Relaxed structures: ZnO

Biaxial strain was applied to ZnO in the (111) plane. Positive strain is tensile. The atoms and the rest of the lattice relaxed, so that the only stress is the imposed one.

ZnO (F-43m), -2% biaxial strain in the (111) plane, relaxed in PBE (Quantum ESPRESSO):
{"group": "R3m", "cell": {"a": 3.201, "c": 8.132}, "sites": [["O", "3a", 0, 0, 0.7528], ["Zn", "3a", 0, 0, 0.9972]]}

ZnO (F-43m), -1% biaxial strain in the (111) plane, relaxed in PBE (Quantum ESPRESSO):
{"group": "R3m", "cell": {"a": 3.233, "c": 8.066}, "sites": [["O", "3a", 0, 0, 0.7514], ["Zn", "3a", 0, 0, 0.9986]]}

ZnO (F-43m), +1% biaxial strain in the (111) plane, relaxed in PBE (Quantum ESPRESSO):
{"group": "R3m", "cell": {"a": 3.299, "c": 7.935}, "sites": [["O", "3a", 0, 0, 0.2513], ["Zn", "3a", 0, 0, 0.9987]]}

ZnO (F-43m), +2% biaxial strain in the (111) plane, relaxed in PBE (Quantum ESPRESSO):
{"group": "R3m", "cell": {"a": 3.331, "c": 7.872}, "sites": [["O", "3a", 0, 0, 0.2526], ["Zn", "3a", 0, 0, 0.9974]]}

ZnO (F-43m), +2% biaxial strain in the (111) plane, other dimensions held, relaxed in PBE (Quantum ESPRESSO):
{"group": "R3m", "cell": {"a": 3.331, "c": 8.0}, "sites": [["O", "3a", 0, 0, 0.2513], ["Zn", "3a", 0, 0, 0.9987]]}
